Relaxed structures: Ti2CrN3

Films of Ti2CrN3 with (001) faces were cut to different thicknesses. Each has the bulk's composition, and bare surfaces. Indices refer to the conventional cell of the ordered crystal (Immm). On the cubic axes of the simpler crystal in which Ti and Cr aren't told apart, (001) is of the type {110}. The in-plane lattice was held at the bulk's, and all atoms relaxed.

The (001) surface of Ti2CrN3 (Immm), 4.4 Å film, spin-polarized, relaxed in PBEsol (VASP):
6
Lattice="4.1718 0 0 0 2.9545 0 0 0 15.877" pbc="T T F"
N 2.086 0 6.487
Ti 0 0 6.618
N 0 1.477 7.939
Cr 2.086 1.477 7.939
Ti 0 0 9.259
N 2.086 0 9.39

The (001) surface of Ti2CrN3 (Immm), 13.2 Å film, spin-polarized, relaxed in PBEsol (VASP):
18
Lattice="4.1718 0 0 0 2.9545 0 0 0 24.6501" pbc="T T F"
N 2.086 0 6.477
Ti 0 0 6.618
Cr 2.086 1.477 7.829
N 0 1.477 7.914
Ti 0 0 9.355
N 2.086 0 9.393
N 0 1.477 10.884
Ti 2.086 1.477 10.896
Cr 0 0 12.325
N 2.086 0 12.325
N 0 1.477 13.766
Ti 2.086 1.477 13.754
Ti 0 0 15.295
N 2.086 0 15.257
N 0 1.477 16.736
Cr 2.086 1.477 16.821
Ti 0 0 18.033
N 2.086 0 18.173

The (001) surface of Ti2CrN3 (Immm), 17.5 Å film, spin-polarized, relaxed in PBEsol (VASP):
24
Lattice="4.1718 0 0 0 2.9545 0 0 0 29.0367" pbc="T T F"
N 2.086 0 6.48
Ti 0 0 6.62
Cr 2.086 1.477 7.831
N 0 1.477 7.915
Ti 0 0 9.358
N 2.086 0 9.396
N 0 1.477 10.885
Ti 2.086 1.477 10.892
Cr 0 0 12.331
N 2.086 0 12.322
Ti 2.086 1.477 13.741
N 0 1.477 13.763
Ti 0 0 15.296
N 2.086 0 15.274
N 0 1.477 16.714
Cr 2.086 1.477 16.706
Ti 0 0 18.145
N 2.086 0 18.151
N 0 1.477 19.64
Ti 2.086 1.477 19.679
N 2.086 0 21.121
Cr 0 0 21.206
Ti 2.086 1.477 22.417
N 0 1.477 22.556
